Relaxed structures: Co3Ag3Sb2

The amount of Sn in Co3Ag3Sb2 was varied, by putting it in place of one Sb atom (13-fold site) in cells of 32 and 16 atoms. In each cell the atoms and the lattice relaxed.

Sn substituting for Sb (13-fold site) in Co3Ag3Sb2 (P4mm), 12.5% Sn, spin-polarized, relaxed in PBEsol:
{"group": "I4mm", "cell": {"a": 7.911, "c": 15.896}, "sites": [["Ag", "8c", 0.2483, 0.2483, 0.2425], ["Ag", "8d", 0, 0.2489, 0.3787], ["Ag", "8d", 0, 0.25, 0.8798], ["Co", "8c", 0.2495, 0.2495, 0.5238], ["Co", "8d", 0, 0.2503, 0.6183], ["Co", "8d", 0, 0.2505, 0.1174], ["Sb", "2a", 0, 0, 0.0146], ["Sb", "2a", 0, 0, 0.5147], ["Sb", "2a", 0, 0, 0.725], ["Sb", "4b", 0, 0.5, 0.0136], ["Sb", "4b", 0, 0.5, 0.2244], ["Sn", "2a", 0, 0, 0.2282]]}

Sn substituting for Sb (13-fold site) in Co3Ag3Sb2 (P4mm), 25% Sn, spin-polarized, relaxed in PBEsol:
{"group": "I4mm", "cell": {"a": 5.591, "c": 15.898}, "sites": [["Ag", "4b", 0, 0.5, 0.2418], ["Ag", "8c", 0.2493, 0.2493, 0.3784], ["Co", "4b", 0, 0.5, 0.0247], ["Co", "8c", 0.2491, 0.2491, 0.118], ["Sb", "2a", 0, 0, 0.0134], ["Sb", "2a", 0, 0, 0.5145], ["Sb", "2a", 0, 0, 0.7241], ["Sn", "2a", 0, 0, 0.2297]]}
